Relaxed structures: Si3N4

A uniaxial stress strained Si3N4 along [0001]. Positive strain is tensile. The atoms and the rest of the lattice relaxed, so that the only stress is the imposed one.

Si3N4 (P63/m), +3% uniaxial strain along [0001], relaxed in PBEsol (VASP):
{"group": "P6_3/m", "cell": {"a": 7.583, "c": 2.998}, "sites": [["N", "2d", "1/3", "2/3", 0.75], ["N", "6h", 0.0327, 0.33, 0.25], ["Si", "6h", 0.1737, 0.4048, 0.75]]}

Si3N4 (P63/m), +3% uniaxial strain along [0001], other dimensions held, relaxed in PBEsol (VASP):
{"group": "P6_3/m", "cell": {"a": 7.627, "c": 2.998}, "sites": [["N", "2d", "1/3", "2/3", 0.75], ["N", "6h", 0.0329, 0.3302, 0.25], ["Si", "6h", 0.1745, 0.405, 0.75]]}
